Relaxed structures: PbGe

The crystal structure of PbGe was changed from I-4m2 to NiAs type, wurtzite or zinc blende. The composition was held, and the atoms and the lattice relaxed within each structure's symmetry.

PbGe (P63/mmc), unstable to distortion according to a learned potential, relaxed in PBEsol (GPAW):
{"group": "P6_3/mmc", "cell": {"a": 3.883, "c": 7.797}, "sites": [["Ge", "2c", "1/3", "2/3", 0.25], ["Pb", "2a", 0, 0, 0]]}
